Relaxed structures: In2Si2O7

In In2Si2O7, a fraction x of the Si atoms was replaced by Ge. Every composition used one cell of 22 atoms with 4 of these sites, and the atoms and the lattice relaxed.

In2Si2O7 (P21/c), relaxed in HSE06:
{"group": "P2_1/c", "cell": {"a": 4.708, "b": 10.33, "c": 5.416, "beta": 97.13}, "sites": [["In", "4e", 0.3941, 0.6527, 0.0927], ["O", "2a", 0, 0, 0], ["O", "4e", 0.1184, 0.7071, 0.7672], ["O", "4e", 0.2946, 0.045, 0.6264], ["O", "4e", 0.382, 0.1848, 0.0399], ["Si", "4e", 0.1394, 0.1122, 0.8488]]}

In2Si2O7 (P21/c), relaxed in r2SCAN+D3(BJ):
{"group": "P2_1/c", "cell": {"a": 4.692, "b": 10.321, "c": 5.393, "beta": 96.98}, "sites": [["In", "4e", 0.3917, 0.652, 0.0917], ["O", "2a", 0, 0, 0], ["O", "4e", 0.116, 0.7089, 0.7657], ["O", "4e", 0.2922, 0.0463, 0.6224], ["O", "4e", 0.3854, 0.1838, 0.0406], ["Si", "4e", 0.1403, 0.1127, 0.8494]]}

In4Si3GeO14 (P1), relaxed in r2SCAN+D3(BJ):
22
Lattice="4.7532 0.0037 -0.0247 0.0081 10.3629 -0.0006 -0.6199 -0.0008 5.3714" pbc="T T T"
O 4.716 10.325 -0.008
O 1.882 1.959 0.243
In 1.799 6.762 0.491
O 1.331 4.718 0.683
Si 3.991 9.159 0.815
O 4.087 3.03 1.208
O 0.387 8.167 1.437
Si 0.45 4.013 1.88
O 3.154 9.861 2.038
In 2.649 1.571 2.162
O 2.657 7.085 2.456
O 4.431 5.176 2.661
O 1.454 3.258 2.913
O 1.038 0.446 3.232
In 1.516 8.757 3.173
Si 3.696 6.353 3.473
O 3.677 2.254 3.868
O 0.088 7.33 4.108
Ge 0.143 1.203 4.533
O 2.827 5.685 4.696
In 2.329 3.657 4.867
O 2.321 8.44 5.165

In2SiGeO7 (P21), relaxed in PBEsol:
{"group": "P2_1", "cell": {"a": 4.839, "b": 10.421, "c": 5.442, "beta": 96.58}, "sites": [["Ge", "2a", 0.138, 0.1172, 0.5939], ["In", "2a", 0.3897, 0.6522, 0.8467], ["In", "2a", 0.3947, 0.8499, 0.3418], ["O", "2a", 0.0002, 0.9933, 0.7514], ["O", "2a", 0.1102, 0.7881, 0.0259], ["O", "2a", 0.1354, 0.7159, 0.5277], ["O", "2a", 0.2928, 0.4537, 0.875], ["O", "2a", 0.2983, 0.0452, 0.3526], ["O", "2a", 0.3761, 0.3113, 0.2909], ["O", "2a", 0.3964, 0.1902, 0.7974], ["Si", "2a", 0.14, 0.383, 0.096]]}

In2SiGeO7 (P21), relaxed in r2SCAN:
{"group": "P2_1", "cell": {"a": 4.827, "b": 10.421, "c": 5.444, "beta": 96.77}, "sites": [["Ge", "2a", 0.1382, 0.1161, 0.5945], ["In", "2a", 0.3899, 0.6524, 0.8463], ["In", "2a", 0.395, 0.8494, 0.3415], ["O", "2a", 0.0021, 0.4942, 0.2477], ["O", "2a", 0.1101, 0.7895, 0.0237], ["O", "2a", 0.1346, 0.7147, 0.5257], ["O", "2a", 0.2928, 0.4535, 0.8757], ["O", "2a", 0.2987, 0.0449, 0.3551], ["O", "2a", 0.3769, 0.3125, 0.2894], ["O", "2a", 0.397, 0.1889, 0.7963], ["Si", "2a", 0.1406, 0.3839, 0.0961]]}

In2SiGeO7 (P21), relaxed in r2SCAN+D3(BJ):
{"group": "P2_1", "cell": {"a": 4.816, "b": 10.396, "c": 5.424, "beta": 96.68}, "sites": [["Ge", "2a", 0.1384, 0.1165, 0.5945], ["In", "2a", 0.3889, 0.6522, 0.8463], ["In", "2a", 0.3942, 0.8498, 0.3415], ["O", "2a", 0.0012, 0.494, 0.2474], ["O", "2a", 0.1092, 0.7886, 0.0239], ["O", "2a", 0.134, 0.7154, 0.5258], ["O", "2a", 0.292, 0.4532, 0.8741], ["O", "2a", 0.2972, 0.0454, 0.3531], ["O", "2a", 0.378, 0.3128, 0.2897], ["O", "2a", 0.3983, 0.1886, 0.7963], ["Si", "2a", 0.1408, 0.3836, 0.096]]}

In4SiGe3O14 (P1), relaxed in PBEsol:
22
Lattice="4.8984 -0.0045 0.0067 -0.0097 10.4635 0.0093 -0.6033 0.0055 5.4131" pbc="T T T"
O 4.641 0.162 0.046
O 1.861 2.02 0.288
In 1.875 6.791 0.51
O 1.427 4.759 0.593
Ge 4.112 9.206 0.902
O 4.12 2.981 1.172
O 0.537 8.235 1.492
Ge 0.469 3.983 1.87
In 2.734 1.549 2.196
O 3.207 9.953 2.23
O 2.817 7.198 2.488
O -0.286 5.304 2.696
O 1.551 3.187 2.994
O 1.074 0.42 3.318
In 1.582 8.826 3.255
Si 3.84 6.442 3.539
O 3.866 2.335 3.841
O 0.09 7.427 4.196
Ge 0.154 1.265 4.566
O 2.944 5.72 4.729
In 2.441 3.673 4.888
O 2.393 8.437 5.2

In2Ge2O7 (P21/c), relaxed in HSE06:
{"group": "P2_1/c", "cell": {"a": 4.955, "b": 10.49, "c": 5.476, "beta": 96.56}, "sites": [["Ge", "4e", 0.1376, 0.1197, 0.8405], ["In", "4e", 0.3956, 0.6513, 0.0966], ["O", "2a", 0, 0, 0], ["O", "4e", 0.1317, 0.7153, 0.7841], ["O", "4e", 0.3012, 0.0439, 0.6116], ["O", "4e", 0.3836, 0.194, 0.0478]]}

In2Ge2O7 (P21/c), relaxed in PBEsol:
{"group": "P2_1/c", "cell": {"a": 4.96, "b": 10.505, "c": 5.462, "beta": 96.08}, "sites": [["Ge", "4e", 0.1371, 0.1215, 0.8402], ["In", "4e", 0.3941, 0.6502, 0.0974], ["O", "2a", 0, 0, 0], ["O", "4e", 0.1314, 0.718, 0.7867], ["O", "4e", 0.2984, 0.0451, 0.6059], ["O", "4e", 0.3836, 0.1951, 0.0497]]}

In2Ge2O7 (P21/c), relaxed in r2SCAN:
{"group": "P2_1/c", "cell": {"a": 4.948, "b": 10.502, "c": 5.467, "beta": 96.35}, "sites": [["Ge", "4e", 0.1376, 0.1203, 0.8405], ["In", "4e", 0.3943, 0.6507, 0.0968], ["O", "2a", 0, 0, 0], ["O", "4e", 0.1307, 0.7166, 0.7841], ["O", "4e", 0.2983, 0.045, 0.6075], ["O", "4e", 0.3854, 0.1933, 0.0476]]}

In2Ge2O7 (P21/c), relaxed in r2SCAN+D3(BJ):
{"group": "P2_1/c", "cell": {"a": 4.938, "b": 10.476, "c": 5.447, "beta": 96.24}, "sites": [["Ge", "4e", 0.1376, 0.1207, 0.8403], ["In", "4e", 0.3935, 0.6504, 0.0971], ["O", "2a", 0, 0, 0], ["O", "4e", 0.1301, 0.7173, 0.7847], ["O", "4e", 0.2969, 0.0453, 0.6054], ["O", "4e", 0.3864, 0.193, 0.0476]]}
